PbZn5Se3Te3 (P3m1)

PbZn5Se3Te3 was derived from CdZn5Se3Te3 (P3m1; itself made from ZnTe by substitution) by replacing Cd by Pb.

Method
PBEsol: plane-wave DFT (our DFT code), gave the structure
HSEsol: hybrid DFT (our DFT code), at the PBEsol geometry
PBE+U: plane-wave DFT (VASP; U = 7.5 eV on Zn d), relaxed for itself

Computing times, on virtual CPUs of a shared Intel Xeon (Granite Rapids) server
Method | k-points | One run
PBEsol (our DFT code) | 7×7×1 | 95 s on 1 CPU
PBE+U (VASP) | 7×7×1 | not given
r2SCAN+rVV10 (our DFT code) | 7×7×1 | 86 s on 1 CPU
HSEsol (our DFT code) | 4×4×1 | 2.4 min on 4 CPUs
One run is the wall time to compute the 12-atom cell from scratch, at fixed geometry with those k-points, plus any analysis of its bands, orbitals and charges, which differs between methods.

A machine-learned potential finds that this structure, once disturbed, distorts and gains at least 29 meV per atom. Spin-orbit coupling is left out of the properties listed below, though the crystal holds Pb and Te.

Structure
data_PbZn5Se3Te3
_symmetry_space_group_name_H-M 'P3m1'
_symmetry_Int_Tables_number 156
_cell_length_a 4.127
_cell_length_b 4.127
_cell_length_c 22.053
_cell_angle_alpha 90
_cell_angle_beta 90
_cell_angle_gamma 120
loop_
_atom_site_label
_atom_site_fract_x
_atom_site_fract_y
_atom_site_fract_z
Zn1 0.3333 0.6667 0.035
Zn2 0 0 0.1786
Zn3 0.3333 0.6667 0.3431
Zn4 0 0 0.4871
Zn5 0.3333 0.6667 0.6308
Se1 0.3333 0.6667 0.1467
Se2 0.3333 0.6667 0.455
Se3 0 0 0.5998
Pb1 0 0 0.8343
Te1 0 0 0.2993
Te2 0.3333 0.6667 0.7518
Te3 0 0 0.9885

Properties
Band gap (eV): PBEsol gives 0.00, HSEsol gives 0.13
Formation energy (eV/atom): PBEsol gives −0.430
Volume per atom (Å³): PBEsol gives 27.11, PBE+U gives 28.11
Highest TO phonon at Γ (cm⁻¹): PBEsol gives 221

It has no band gap in PBEsol. r2SCAN+rVV10 in our DFT code disagrees on the formation energy, giving −0.564 eV/atom.

Stability
At 0 K, PBEsol finds a vibration that is very soft or unstable.